Relaxed structures: InSb

In InSb, one In atom in 12 (site 2 of 2) was replaced by V or Zr. All runs used one cell of 24 atoms, in which the atoms and the lattice relaxed.

V substituting for In (site 2 of 2) in InSb (Cmcm), 1 in 12, spin-polarized, relaxed in PBEsol:
24
Lattice="5.9858 0 0 0 -6.1442 0.0513 -2.9929 3.2172 -17.3362" pbc="T T T"
Sb 2.993 -2.294 -15.978
Sb 0 0.787 -15.994
In 2.993 0.768 -15.878
In 0 -2.271 -15.678
In 2.993 -3.273 -12.962
Sb 2.993 -0.173 -13.017
In 0 -0.052 -12.886
Sb 0 -3.139 -12.816
In 2.993 0.659 -10.159
Sb 2.993 -2.407 -9.956
In 0 -2.306 -9.943
Sb 0 0.792 -9.733
V 0 -3.774 -7.264
Sb 2.993 -3.725 -7.304
Sb 0 -0.801 -7.219
In 2.993 -0.62 -7.145
Sb 0 -2.786 -4.619
In 0 0.376 -4.416
In 2.993 -2.689 -4.317
Sb 2.993 0.353 -4.291
In 0 -3.613 -1.678
In 2.993 -0.65 -1.465
Sb 0 -0.557 -1.367
Sb 2.993 -3.729 -1.333

Zr substituting for In (site 2 of 2) in InSb (Cmcm), 1 in 12, relaxed in PBEsol:
24
Lattice="6.0174 -0.0593 -0.1051 0.059 -6.112 0.1714 -2.7304 3.5628 -17.4938" pbc="T T T"
Sb 0.306 1.107 -16.116
Sb 3.396 -1.953 -16.038
In 3.315 1.093 -16.028
In 0.397 -1.924 -15.796
Sb 3.298 0.112 -13.136
In 3.424 -2.967 -12.974
In 0.274 0.258 -13.02
Sb 0.406 -2.819 -12.941
In 3.562 0.631 -10.213
In 0.665 -2.234 -10.088
Sb 3.62 -2.41 -9.916
Sb 0.574 0.743 -9.95
Zr -0.623 -3.626 -7.699
Sb -0.029 -0.565 -7.25
Sb 2.415 -3.129 -7.214
In 3.007 -0.017 -7.163
Sb -0.138 -2.934 -4.726
In 2.95 -2.615 -4.281
In 0.068 0.198 -4.307
Sb 3.055 0.393 -4.26
In -0.083 -3.611 -1.641
In 3.012 -0.641 -1.425
Sb 2.94 -3.703 -1.319
Sb -0.006 -0.572 -1.279
